YCd2NbO6 (R3)

YCd2NbO6 was modelled from YCd2SbO6 (R3) by replacing Sb by Nb.

Method
Structure relaxed by r2SCAN in our DFT code. Also run on that structure: the hybrid HSE06 (VASP). Relaxed separately: PBEsol (our DFT code) and the machine-learned potential SevenNet-l3i5+D3(BJ).

Computing times, on virtual CPUs of a shared AMD EPYC server
Method | k-points | One run
r2SCAN (our DFT code) | 5×5×5 | 34 s on 1 CPU
PBEsol (our DFT code) | 5×5×5 | 20 s on 1 CPU
r2SCAN (our DFT code, second run) | 5×5×5 | 84 s on 1 CPU
HSE06 (VASP) | 3×3×3 | not given
DD-r2SCANH (VASP) | 3×3×3 | not given
SevenNet-l3i5+D3(BJ) | n/a | under 1 s on 1 CPU
One run is the wall time to compute the 10-atom cell from scratch, at fixed geometry with those k-points, plus any analysis of its bands, orbitals and charges, which differs between methods. One run of DD-r2SCANH (VASP) leaves out the run for its permittivity.

Structure
data_YCd2NbO6
_symmetry_space_group_name_H-M 'R3'
_symmetry_Int_Tables_number 146
_cell_length_a 5.603
_cell_length_b 5.603
_cell_length_c 14.585
_cell_angle_alpha 90
_cell_angle_beta 90
_cell_angle_gamma 120
loop_
_atom_site_label
_atom_site_fract_x
_atom_site_fract_y
_atom_site_fract_z
O1 0.0408 0.64 0.26
O2 0.057 0.3443 0.1014
Y1 0 0 0.9982
Cd1 0 0 0.2277
Cd2 0 0 0.7204
Nb1 0 0 0.5002

Y has 6 O at 2.20 to 2.34 Å; Nb has 6 O at 1.94 to 2.08 Å; Cd has 6 O at 2.19 to 2.57 Å.

Properties
Band gap (eV): r2SCAN gives 3.14, HSE06 gives 4.14, PBEsol gives 2.58
Formation energy (eV/atom): r2SCAN gives −2.515, PBEsol gives −2.308, SevenNet-l3i5+D3(BJ) gives −2.246
Volume per atom (Å³): r2SCAN gives 13.22, PBEsol gives 13.06, SevenNet-l3i5+D3(BJ) gives 13.48
Mean static permittivity: r2SCAN gives 24.9, PBEsol gives 26.9
Bulk modulus (GPa): PBEsol gives 156, SevenNet-l3i5+D3(BJ) gives 144
Harmonic-mean electron mass (m_e): r2SCAN gives 0.459, PBEsol gives 0.443

In r2SCAN the gap is nearly direct; the valence edge is mainly O p; the conduction edge is mainly Cd s and O s.

Stability
At 0 K, r2SCAN finds no imaginary vibration at the zone centre.